Relaxed structures: ScInN2

One point defect at a time was put into ScInN2: N vacancy (next to 3 In and 3 Sc); N vacancy (next to 6 In); Sc-on-In antisite. The perfect cell has 32 atoms. Its lattice was held, and the atoms relaxed.

ScInN2 (R-3m), relaxed in r2SCAN (VASP):
{"group": "R-3m", "cell": {"a": 3.253, "c": 31.608}, "sites": [["In", "6c", 0, 0, 0.3763], ["N", "3a", 0, 0, 0], ["N", "3b", 0, 0, 0.5], ["N", "6c", 0, 0, 0.2472], ["Sc", "6c", 0, 0, 0.1257]]}

A neutral N vacancy (next to 3 In and 3 Sc) in ScInN2 (R-3m), 32-atom cell, relaxed in r2SCAN (VASP):
{"group": "R3m", "cell": {"a": 6.506, "c": 31.608}, "sites": [["In", "3a", 0, 0, 0.3768], ["In", "3a", 0, 0, 0.6244], ["In", "9b", 0.1676, 0.3353, 0.71], ["In", "9b", 0.1681, 0.3361, 0.9569], ["N", "3a", 0, 0, 0.5002], ["N", "3a", 0, 0, 0.753], ["N", "3a", 0, 0, 0.9987], ["N", "9b", 0.0006, 0.5003, 0.7526], ["N", "9b", 0.003, 0.5015, 0.2473], ["N", "9b", 0.167, 0.3341, 0.3337], ["N", "9b", 0.1675, 0.335, 0.8343], ["Sc", "3a", 0, 0, 0.1273], ["Sc", "3a", 0, 0, 0.8738], ["Sc", "9b", 0.1677, 0.3353, 0.4587], ["Sc", "9b", 0.1731, 0.3462, 0.2062]]}

A neutral N vacancy (next to 3 In and 3 Sc) in ScInN2 (R-3m), 32-atom cell, relaxed in PBEsol (VASP):
{"group": "R3m", "cell": {"a": 6.474, "c": 31.413}, "sites": [["In", "3a", 0, 0, 0.3758], ["In", "3a", 0, 0, 0.623], ["In", "9b", 0.0021, 0.501, 0.6232], ["In", "9b", 0.0034, 0.5017, 0.3768], ["N", "3a", 0, 0, 0.0015], ["N", "3a", 0, 0, 0.2464], ["N", "3a", 0, 0, 0.4997], ["N", "9b", 0.0009, 0.5005, 0.9996], ["N", "9b", 0.0019, 0.5009, 0.499], ["N", "9b", 0.167, 0.334, 0.5802], ["N", "9b", 0.1683, 0.3366, 0.0866], ["Sc", "3a", 0, 0, 0.1265], ["Sc", "3a", 0, 0, 0.8725], ["Sc", "9b", 0.0021, 0.501, 0.8746], ["Sc", "9b", 0.0132, 0.5066, 0.1273]]}

A neutral N vacancy (next to 6 In) in ScInN2 (R-3m), 32-atom cell, relaxed in r2SCAN (VASP):
{"group": "R-3m", "cell": {"a": 6.506, "c": 31.608}, "sites": [["In", "6c", 0, 0, 0.3764], ["In", "18h", 0.0003, 0.5002, 0.3769], ["N", "3b", 0, 0, 0.5], ["N", "6c", 0, 0, 0.2476], ["N", "9d", 0, 0.5, 0.5], ["N", "9e", 0, 0.5, 0], ["N", "18h", 0.0002, 0.5001, 0.7523], ["Sc", "6c", 0, 0, 0.1262], ["Sc", "18h", 0.0006, 0.5003, 0.8739]]}

A neutral N vacancy (next to 6 In) in ScInN2 (R-3m), 32-atom cell, relaxed in PBEsol (VASP):
{"group": "R-3m", "cell": {"a": 6.474, "c": 31.413}, "sites": [["In", "6c", 0, 0, 0.3767], ["In", "18h", 0.0001, 0.5, 0.6229], ["N", "3b", 0, 0, 0.5], ["N", "6c", 0, 0, 0.2471], ["N", "9d", 0, 0.5, 0.5], ["N", "9e", 0, 0.5, 0], ["N", "18h", 0.0002, 0.5001, 0.7528], ["Sc", "6c", 0, 0, 0.1264], ["Sc", "18h", 0.0006, 0.5003, 0.8738]]}

A neutral Sc-on-In antisite in ScInN2 (R-3m), 32-atom cell, relaxed in r2SCAN (VASP):
{"group": "R3m", "cell": {"a": 6.506, "c": 31.608}, "sites": [["In", "3a", 0, 0, 0.3755], ["In", "9b", 0, 0.5, 0.3763], ["In", "9b", 0.1667, 0.3335, 0.9568], ["N", "3a", 0, 0, 0.2472], ["N", "3a", 0, 0, 0.4997], ["N", "3a", 0, 0, 0.7528], ["N", "3a", 0, 0, 0.9998], ["N", "9b", 0.0004, 0.5002, 0.7528], ["N", "9b", 0.0012, 0.5006, 0.5002], ["N", "9b", 0.008, 0.504, 0.2478], ["N", "9b", 0.1679, 0.3359, 0.333], ["Sc", "3a", 0, 0, 0.1256], ["Sc", "3a", 0, 0, 0.6247], ["Sc", "3a", 0, 0, 0.8743], ["Sc", "9b", 0.0004, 0.5002, 0.1256], ["Sc", "9b", 0.1671, 0.3342, 0.2078]]}

A neutral Sc-on-In antisite in ScInN2 (R-3m), 32-atom cell, relaxed in PBEsol (VASP):
{"group": "R3m", "cell": {"a": 6.474, "c": 31.413}, "sites": [["In", "3a", 0, 0, 0.1244], ["In", "9b", 0.0001, 0.5001, 0.8768], ["In", "9b", 0.1667, 0.3334, 0.4568], ["N", "3a", 0, 0, 0.0004], ["N", "3a", 0, 0, 0.2533], ["N", "3a", 0, 0, 0.5002], ["N", "3a", 0, 0, 0.7468], ["N", "9b", 0.003, 0.5015, 0.5004], ["N", "9b", 0.1669, 0.3338, 0.0801], ["N", "9b", 0.1674, 0.3348, 0.3331], ["N", "9b", 0.1713, 0.3426, 0.5859], ["Sc", "3a", 0, 0, 0.3743], ["Sc", "3a", 0, 0, 0.6259], ["Sc", "3a", 0, 0, 0.8754], ["Sc", "9b", 0.0009, 0.5005, 0.6257], ["Sc", "9b", 0.1669, 0.3338, 0.7077]]}
